Computed properties of Mo2InC (R3m)

This crystal was derived from Mo2GaC (R3m) by replacing Ga by In.

VASP relaxed the cell in r2SCAN, with PBE PAW potentials (C, Mo_sv, In_d), a 520 eV cutoff, Gaussian smearing of 0.1 eV. A copy was also relaxed with PBEsol (VASP), the machine-learned potential PET-OMAD-S and GAM (VASP).

Computing times, on virtual CPUs of a shared Intel Xeon server
Method | k-points | One run
r2SCAN (VASP) | 15×15×15 | 4.4 min on 6 CPUs
PBEsol (VASP) | 15×15×15 | 3.3 min on 1 CPU
GAM (VASP) | 15×15×15 | 3.3 min on 1 CPU
PET-OMAD-S | n/a | under 1 s on 1 CPU
One run is the wall time to compute the 4-atom cell from scratch, at fixed geometry with those k-points, plus any analysis of its bands, orbitals and charges, which differs between methods.

The formation energy's elemental references include diamond-cubic C. The Fermi velocity is from interpolated bands, which at times puts it 10 to 20% too low. GAM is a nonseparable gradient functional of the Minnesota family, made for molecules, including those with transition metals. The density of states is a broadened average over interpolated bands, and can be 20% or more from the value at the Fermi level itself.

The crystal is trigonal (R3m). Its primitive cell in JSON:
{"lattice_angstrom": [[3.0954, 0.0, 0.0], [-1.5477, -2.6807, 0.0], [0.0, 1.7872, -7.0305]], "species": ["C", "In", "Mo", "Mo"], "fractional": [[0.6068, 0.2135, 0.8203], [0.4397, 0.8793, 0.319], [0.9945, 0.989, 0.9835], [0.2194, 0.4387, 0.6581]]}

Property | r2SCAN | PBEsol | PET-OMAD-S | GAM
Formation energy (eV/atom) | −0.046 | −0.070 | −0.058 | 0.190
Volume per atom (Å³) | 14.58 | 14.28 | 14.37 | 14.50
Bulk modulus (GPa) | n/a | n/a | 166 | n/a
Density of states at E_F (states/eV per atom) | 0.55 | 0.58 | n/a | 0.61
Mean Fermi velocity (10⁵ m/s) | 4.6 | 4.5 | n/a | 4.3

It has no band gap in r2SCAN, and the states at the Fermi level are mainly Mo d.

At 0 K, PET-OMAD-S finds no imaginary vibration in a supercell of 64 atoms.